Computed properties of In3AlGa2P3As3 (P31c)

In3AlGa2P3As3 was built from InGaPAs (P3m1; itself made from GaAs by substitution) by replacing 33.3% of the Ga by Al in an ordered pattern, then rearranging the Al and Ga atoms into a pattern of space group P31c.

Method
PBE: plane-wave DFT, gave the structure
HSEsol: hybrid DFT, at the PBE geometry
MACE-MPA-0+D3(BJ): machine-learned potential, relaxed for itself

Computing times, on virtual CPUs of a shared Intel Xeon (Granite Rapids) server
Method | k-points | One run
PBE | 4×4×2 | 1.7 min on 2 CPUs
r2SCAN | 4×4×2 | 87 s on 1 CPU
HSEsol | 2×2×1 | 3.7 min on 2 CPUs
MACE-MPA-0+D3(BJ) | n/a | under 1 s on 1 CPU
One run is the wall time to compute the 24-atom cell from scratch, at fixed geometry with those k-points, plus any analysis of its bands, orbitals and charges, which differs between methods.

The formation energy's elemental references include orthorhombic P.

Properties
Band gap (eV): PBE gives 0.03, HSEsol gives 0.69
Formation energy (eV/atom): PBE gives −0.278, MACE-MPA-0+D3(BJ) gives −0.237
Volume per atom (Å³): PBE gives 25.00, MACE-MPA-0+D3(BJ) gives 24.31
Bulk modulus (GPa): PBE gives 56, MACE-MPA-0+D3(BJ) gives 67

The PBE gap is so narrow that the bands may be crossed or inverted. r2SCAN in a DFT program disagrees on the formation energy, giving −0.403 eV/atom.

Stability
At 0 K, PBE finds no imaginary vibration at the zone centre.

Structure
{"space_group": "P31c (No. 159)", "abc_angstrom": [7.126, 7.126, 13.647], "angles": [90, 90, 120], "sites": [["P", "6c", 0.0008, 0.6665, 0.0557], ["Al", "2b", 0.3333, 0.6667, 0.0044], ["Ga", "2b", 0.6667, 0.3333, 0.003], ["Ga", "2a", 0, 0, 0.0033], ["As", "2b", 0.3333, 0.6667, 0.3211], ["As", "2b", 0.6667, 0.3333, 0.3231], ["As", "2a", 0, 0, 0.3212], ["In", "6c", 0.3343, 0.3332, 0.245]]}